Relaxed structures: Ga2Al3InN6

In Ga2Al3InN6, every Ga atom was replaced by B, Sc, Ti or Y. Each began in the structure of Ga2Al3InN6, and the atoms and the lattice relaxed within its symmetry.

Ga2Al3InN6 (P1), relaxed in PBEsol (VASP):
12
Lattice="2.7644 -4.7938 0.0026 2.764 4.7936 0.0039 -1.8402 0.0008 5.2096" pbc="T T T"
Ga 2.764 -4.027 0.006
Al 2.767 -0.756 0.007
Al 2.752 2.386 0.008
N 2.818 -0.63 1.894
N 0.104 0.671 1.941
N 2.627 2.355 1.889
In 1.851 -2.384 2.6
Al 1.851 0.807 2.606
Ga 1.845 3.974 2.606
N 1.809 0.813 4.529
N -0.897 -0.854 4.58
N 1.843 -2.353 4.725

B2Al3InN6 (P1), relaxed in PBEsol (VASP):
12
Lattice="2.5718 -4.5118 0.0228 2.5778 4.5152 0.0308 -1.6689 0.0034 4.8401" pbc="T T T"
Al 2.569 -0.729 0.038
Al 2.562 2.314 0.041
N 0.049 0.437 1.635
N 2.838 -0.58 1.892
N 2.34 2.451 1.902
In 1.761 -2.314 2.426
B 1.74 3.811 2.355
Al 1.742 0.776 2.469
N -0.884 -0.592 4.097
N 1.926 0.773 4.356
N 1.635 -2.462 4.515
B 0.908 -3.844 4.837

Sc2Al3InN6 (P1), relaxed in PBEsol (VASP):
12
Lattice="2.8355 -4.9368 0.0305 2.8245 4.9304 0.0418 -1.8222 0.0083 5.3093" pbc="T T T"
Al 2.827 -0.765 0.037
N 2.841 -0.65 1.942
N 2.759 2.332 1.936
N 0.135 0.761 2.032
In 1.912 -2.427 2.691
Al 1.902 0.816 2.68
Sc 1.91 4.049 2.705
N 1.831 0.839 4.614
N 2.013 -2.317 4.845
N -0.816 -0.943 4.753
Sc 1.016 -4.109 5.331
Al 1.013 2.438 5.346

Sc2Al3InN6 (P1), held on the lattice of Ga2Al3InN6, relaxed in PBEsol (VASP):
12
Lattice="2.7643 -4.7938 0.0026 2.764 4.7936 0.0039 -1.8402 0.0008 5.2096" pbc="T T T"
Al 2.762 -0.734 0.008
Al 2.773 2.363 0.004
N 2.754 -0.627 1.869
N 2.677 2.256 1.855
N 0.105 0.736 1.974
In 1.844 -2.357 2.616
Al 1.831 0.792 2.601
Sc 1.849 3.929 2.623
N 1.723 0.813 4.483
N 1.907 -2.244 4.719
N -0.854 -0.929 4.663
Sc 0.923 -3.994 5.187
